Relaxed structures: ScCu6Si2

In ScCu6Si2, one Sc atom in 4 was replaced by Lu or Hf. All runs used one cell of 36 atoms, in which the atoms and the lattice relaxed.

ScCu6Si2 (P4/mmm), relaxed in r2SCAN:
{"group": "P4/mmm", "cell": {"a": 3.813, "c": 8.151}, "sites": [["Cu", "1b", 0, 0, 0.5], ["Cu", "1d", 0.5, 0.5, 0.5], ["Cu", "4i", 0, 0.5, 0.3001], ["Sc", "1a", 0, 0, 0], ["Si", "2h", 0.5, 0.5, 0.1401]]}

ScCu6Si2 (P4/mmm), relaxed in PBEsol:
{"group": "P4/mmm", "cell": {"a": 3.762, "c": 8.249}, "sites": [["Cu", "1b", 0, 0, 0.5], ["Cu", "1d", 0.5, 0.5, 0.5], ["Cu", "4i", 0, 0.5, 0.2991], ["Sc", "1a", 0, 0, 0], ["Si", "2h", 0.5, 0.5, 0.1379]]}

Lu substituting for Sc in ScCu6Si2 (P4/mmm), 1 in 4, relaxed in r2SCAN:
{"group": "I4/mmm", "cell": {"a": 7.746, "c": 15.932}, "sites": [["Cu", "4d", 0, 0.5, 0.25], ["Cu", "4e", 0, 0, 0.2482], ["Cu", "8f", 0.25, 0.25, 0.25], ["Cu", "16n", 0, 0.2488, 0.3482], ["Cu", "16n", 0, 0.2523, 0.1507], ["Lu", "2a", 0, 0, 0], ["Sc", "2b", 0, 0, 0.5], ["Sc", "4c", 0, 0.5, 0], ["Si", "16m", 0.2483, 0.2483, 0.4279]]}

Lu substituting for Sc in ScCu6Si2 (P4/mmm), 1 in 4, relaxed in PBEsol:
{"group": "I4/mmm", "cell": {"a": 7.579, "c": 16.365}, "sites": [["Cu", "4d", 0, 0.5, 0.25], ["Cu", "4e", 0, 0, 0.2485], ["Cu", "8f", 0.25, 0.25, 0.25], ["Cu", "16n", 0, 0.249, 0.3493], ["Cu", "16n", 0, 0.2518, 0.1495], ["Lu", "2a", 0, 0, 0], ["Sc", "2b", 0, 0, 0.5], ["Sc", "4c", 0, 0.5, 0], ["Si", "16m", 0.2481, 0.2481, 0.4302]]}

Hf substituting for Sc in ScCu6Si2 (P4/mmm), 1 in 4, relaxed in r2SCAN:
{"group": "I4/mmm", "cell": {"a": 7.571, "c": 16.449}, "sites": [["Cu", "4d", 0, 0.5, 0.25], ["Cu", "4e", 0, 0, 0.2517], ["Cu", "8f", 0.25, 0.25, 0.25], ["Cu", "16n", 0, 0.2474, 0.1498], ["Cu", "16n", 0, 0.2522, 0.3507], ["Hf", "2a", 0, 0, 0], ["Sc", "2b", 0, 0, 0.5], ["Sc", "4c", 0, 0.5, 0], ["Si", "16m", 0.2492, 0.2492, 0.0693]]}

Hf substituting for Sc in ScCu6Si2 (P4/mmm), 1 in 4, relaxed in PBEsol:
{"group": "I4/mmm", "cell": {"a": 7.477, "c": 16.635}, "sites": [["Cu", "4d", 0, 0.5, 0.25], ["Cu", "4e", 0, 0, 0.2513], ["Cu", "8f", 0.25, 0.25, 0.25], ["Cu", "16n", 0, 0.2479, 0.1493], ["Cu", "16n", 0, 0.2517, 0.351], ["Hf", "2a", 0, 0, 0], ["Sc", "2b", 0, 0, 0.5], ["Sc", "4c", 0, 0.5, 0], ["Si", "16m", 0.2494, 0.2494, 0.0684]]}
